Relaxed structures: SrCa2F6

Biaxial strain was applied to SrCa2F6 in the (0001) plane. Positive strain is tensile. Indices refer to the conventional cell of the ordered crystal (P-31m). The atoms and the rest of the lattice relaxed, so that the only stress is the imposed one.

SrCa2F6 (P-31m), relaxed in HSE06 (our DFT code):
{"group": "P-31m", "cell": {"a": 5.951, "c": 5.012}, "sites": [["Ca", "2d", "1/3", "2/3", 0.5], ["F", "6k", 0, 0.3428, 0.2733], ["Sr", "1a", 0, 0, 0]]}

SrCa2F6 (P-31m), relaxed in PBEsol (our DFT code):
{"group": "P-31m", "cell": {"a": 5.913, "c": 4.943}, "sites": [["Ca", "2d", "1/3", "2/3", 0.5], ["F", "6k", 0, 0.343, 0.2721], ["Sr", "1a", 0, 0, 0]]}

SrCa2F6 (P-31m), relaxed in WC (Quantum ESPRESSO):
{"group": "P-31m", "cell": {"a": 5.91, "c": 4.962}, "sites": [["Ca", "2d", "1/3", "2/3", 0.5], ["F", "6k", 0, 0.3427, 0.2727], ["Sr", "1a", 0, 0, 0]]}

SrCa2F6 (P-31m), relaxed in HISS (our DFT code):
{"group": "P-31m", "cell": {"a": 5.947, "c": 4.984}, "sites": [["Ca", "2d", "1/3", "2/3", 0.5], ["F", "6k", 0, 0.3426, 0.2735], ["Sr", "1a", 0, 0, 0]]}

SrCa2F6 (P-31m), -0.8% biaxial strain in the (0001) plane, relaxed in HSE06 (our DFT code):
{"group": "P-31m", "cell": {"a": 5.903, "c": 5.082}, "sites": [["Ca", "2d", "1/3", "2/3", 0.5], ["F", "6k", 0, 0.3426, 0.2735], ["Sr", "1a", 0, 0, 0]]}

SrCa2F6 (P-31m), -0.8% biaxial strain in the (0001) plane, relaxed in PBEsol (our DFT code):
{"group": "P-31m", "cell": {"a": 5.865, "c": 5.017}, "sites": [["Ca", "2d", "1/3", "2/3", 0.5], ["F", "6k", 0, 0.3428, 0.2723], ["Sr", "1a", 0, 0, 0]]}

SrCa2F6 (P-31m), -0.8% biaxial strain in the (0001) plane, relaxed in r2SCAN (our DFT code):
{"group": "P-31m", "cell": {"a": 5.905, "c": 5.005}, "sites": [["Ca", "2d", "1/3", "2/3", 0.5], ["F", "6k", 0, 0.3436, 0.2719], ["Sr", "1a", 0, 0, 0]]}

SrCa2F6 (P-31m), -0.8% biaxial strain in the (0001) plane, relaxed in WC (Quantum ESPRESSO):
{"group": "P-31m", "cell": {"a": 5.863, "c": 5.035}, "sites": [["Ca", "2d", "1/3", "2/3", 0.5], ["F", "6k", 0, 0.3425, 0.2729], ["Sr", "1a", 0, 0, 0]]}

SrCa2F6 (P-31m), -0.8% biaxial strain in the (0001) plane, relaxed in HISS (our DFT code):
{"group": "P-31m", "cell": {"a": 5.9, "c": 5.056}, "sites": [["Ca", "2d", "1/3", "2/3", 0.5], ["F", "6k", 0, 0.3424, 0.2737], ["Sr", "1a", 0, 0, 0]]}

SrCa2F6 (P-31m), +0.8% biaxial strain in the (0001) plane, relaxed in HSE06 (our DFT code):
{"group": "P-31m", "cell": {"a": 5.998, "c": 4.941}, "sites": [["Ca", "2d", "1/3", "2/3", 0.5], ["F", "6k", 0, 0.343, 0.2731], ["Sr", "1a", 0, 0, 0]]}

SrCa2F6 (P-31m), +0.8% biaxial strain in the (0001) plane, relaxed in PBEsol (our DFT code):
{"group": "P-31m", "cell": {"a": 5.96, "c": 4.87}, "sites": [["Ca", "2d", "1/3", "2/3", 0.5], ["F", "6k", 0, 0.3431, 0.2719], ["Sr", "1a", 0, 0, 0]]}

SrCa2F6 (P-31m), +0.8% biaxial strain in the (0001) plane, relaxed in r2SCAN (our DFT code):
{"group": "P-31m", "cell": {"a": 6.0, "c": 4.852}, "sites": [["Ca", "2d", "1/3", "2/3", 0.5], ["F", "6k", 0, 0.344, 0.2712], ["Sr", "1a", 0, 0, 0]]}

SrCa2F6 (P-31m), +0.8% biaxial strain in the (0001) plane, relaxed in WC (Quantum ESPRESSO):
{"group": "P-31m", "cell": {"a": 5.957, "c": 4.89}, "sites": [["Ca", "2d", "1/3", "2/3", 0.5], ["F", "6k", 0, 0.3428, 0.2725], ["Sr", "1a", 0, 0, 0]]}

SrCa2F6 (P-31m), +0.8% biaxial strain in the (0001) plane, relaxed in HISS (our DFT code):
{"group": "P-31m", "cell": {"a": 5.995, "c": 4.912}, "sites": [["Ca", "2d", "1/3", "2/3", 0.5], ["F", "6k", 0, 0.3428, 0.2733], ["Sr", "1a", 0, 0, 0]]}

SrCa2F6 (P-31m), +1.6% biaxial strain in the (0001) plane, relaxed in HSE06 (our DFT code):
{"group": "P-31m", "cell": {"a": 6.046, "c": 4.871}, "sites": [["Ca", "2d", "1/3", "2/3", 0.5], ["F", "6k", 0, 0.3431, 0.2729], ["Sr", "1a", 0, 0, 0]]}

SrCa2F6 (P-31m), +1.6% biaxial strain in the (0001) plane, relaxed in PBEsol (our DFT code):
{"group": "P-31m", "cell": {"a": 6.007, "c": 4.797}, "sites": [["Ca", "2d", "1/3", "2/3", 0.5], ["F", "6k", 0, 0.3432, 0.2717], ["Sr", "1a", 0, 0, 0]]}

SrCa2F6 (P-31m), +1.6% biaxial strain in the (0001) plane, relaxed in r2SCAN (our DFT code):
{"group": "P-31m", "cell": {"a": 6.048, "c": 4.776}, "sites": [["Ca", "2d", "1/3", "2/3", 0.5], ["F", "6k", 0, 0.344, 0.271], ["Sr", "1a", 0, 0, 0]]}

SrCa2F6 (P-31m), +1.6% biaxial strain in the (0001) plane, relaxed in WC (Quantum ESPRESSO):
{"group": "P-31m", "cell": {"a": 6.005, "c": 4.818}, "sites": [["Ca", "2d", "1/3", "2/3", 0.5], ["F", "6k", 0, 0.3429, 0.2723], ["Sr", "1a", 0, 0, 0]]}

SrCa2F6 (P-31m), +1.6% biaxial strain in the (0001) plane, relaxed in HISS (our DFT code):
{"group": "P-31m", "cell": {"a": 6.042, "c": 4.84}, "sites": [["Ca", "2d", "1/3", "2/3", 0.5], ["F", "6k", 0, 0.3429, 0.2731], ["Sr", "1a", 0, 0, 0]]}

SrCa2F6 (P-31m), +1.6% biaxial strain in the (0001) plane, other dimensions held, relaxed in HSE06 (our DFT code):
{"group": "P-31m", "cell": {"a": 6.046, "c": 5.012}, "sites": [["Ca", "2d", "1/3", "2/3", 0.5], ["F", "6k", 0, 0.3424, 0.2756], ["Sr", "1a", 0, 0, 0]]}

SrCa2F6 (P-31m), +1.6% biaxial strain in the (0001) plane, other dimensions held, relaxed in PBEsol (our DFT code):
{"group": "P-31m", "cell": {"a": 6.007, "c": 4.943}, "sites": [["Ca", "2d", "1/3", "2/3", 0.5], ["F", "6k", 0, 0.3424, 0.2746], ["Sr", "1a", 0, 0, 0]]}

SrCa2F6 (P-31m), +1.6% biaxial strain in the (0001) plane, other dimensions held, relaxed in r2SCAN (our DFT code):
{"group": "P-31m", "cell": {"a": 6.048, "c": 4.928}, "sites": [["Ca", "2d", "1/3", "2/3", 0.5], ["F", "6k", 0, 0.3431, 0.2742], ["Sr", "1a", 0, 0, 0]]}

SrCa2F6 (P-31m), +1.6% biaxial strain in the (0001) plane, other dimensions held, relaxed in WC (Quantum ESPRESSO):
{"group": "P-31m", "cell": {"a": 6.005, "c": 4.963}, "sites": [["Ca", "2d", "1/3", "2/3", 0.5], ["F", "6k", 0, 0.3421, 0.2752], ["Sr", "1a", 0, 0, 0]]}

SrCa2F6 (P-31m), +1.6% biaxial strain in the (0001) plane, other dimensions held, relaxed in HISS (our DFT code):
{"group": "P-31m", "cell": {"a": 6.042, "c": 4.984}, "sites": [["Ca", "2d", "1/3", "2/3", 0.5], ["F", "6k", 0, 0.3422, 0.2758], ["Sr", "1a", 0, 0, 0]]}
